Nb4Si3C (Pm-3m)

This crystal was built from TaC (Fm-3m) by replacing Ta by Nb, then replacing 75% of the C by Si in an ordered pattern.

The geometry is from PBE (Quantum ESPRESSO, 40 Ry cutoff) under symmetry constraints. Values from the machine-learned potential PET-OMAD-S follow a separate relaxation.

Computing times, on virtual CPUs of a shared server
Method | k-points | One run
PBE (Quantum ESPRESSO) | 9×9×9 | 2 min on 4 CPUs
PET-OMAD-S | n/a | under 1 s on 1 CPU
One run is the wall time to compute the 8-atom cell from scratch, at fixed geometry with those k-points, plus any analysis of its bands, orbitals and charges, which differs between methods.

A machine-learned potential finds that this structure, once disturbed, distorts and gains at least 69 meV per atom. The density of states is a broadened average over interpolated bands, and can be 20% or more from the value at the Fermi level itself. The formation energy's elemental references include diamond-cubic C.

The crystal is cubic, Pm-3m (No. 221), with a = 5.000 Å. Its sites are Si 3d (0, 0, 1/2); C 1b (1/2, 1/2, 1/2); Nb 3c (0, 1/2, 1/2), 1a (0, 0, 0).

At 0 K, PET-OMAD-S finds it unstable, with imaginary vibration at the zone centre (down to 147i cm⁻¹).

Property | PBE | PET-OMAD-S
Formation energy (eV/atom) | −0.045 | −0.113
Volume per atom (Å³) | 15.62 | 15.19
Bulk modulus (GPa) | n/a | 178
Density of states within 0.4 eV of E_F (states/eV per atom) | 0.59 | n/a

It has no band gap in PBE, and the states at the Fermi level are mainly Nb d.